Relaxed structures: Rb4PtPdF12

Hydrostatic pressure was applied to Rb4PtPdF12. The atoms and the lattice relaxed at each pressure.

Rb4PtPdF12 (R-3m), at 1.5 GPa, relaxed in PBE (VASP):
{"group": "R-3m", "cell": {"a": 6.061, "c": 29.703}, "sites": [["F", "18h", 0.0272, 0.5136, 0.1284], ["F", "18h", 0.0317, 0.5158, 0.629], ["Pd", "3a", 0, 0, 0], ["Pt", "3b", 0, 0, 0.5], ["Rb", "6c", 0, 0, 0.1247], ["Rb", "6c", 0, 0, 0.3747]]}

Rb4PtPdF12 (R-3m), at 3 GPa, relaxed in PBE (VASP):
{"group": "R-3m", "cell": {"a": 5.95, "c": 29.15}, "sites": [["F", "18h", 0.0219, 0.511, 0.1277], ["F", "18h", 0.0264, 0.5132, 0.6284], ["Pd", "3a", 0, 0, 0], ["Pt", "3b", 0, 0, 0.5], ["Rb", "6c", 0, 0, 0.1247], ["Rb", "6c", 0, 0, 0.3747]]}

Rb4PtPdF12 (R-3m), at 6 GPa, relaxed in PBE (VASP):
{"group": "R-3m", "cell": {"a": 5.793, "c": 28.383}, "sites": [["F", "18h", 0.014, 0.507, 0.1267], ["F", "18h", 0.0188, 0.5094, 0.6274], ["Pd", "3a", 0, 0, 0], ["Pt", "3b", 0, 0, 0.5], ["Rb", "6c", 0, 0, 0.1247], ["Rb", "6c", 0, 0, 0.3748]]}
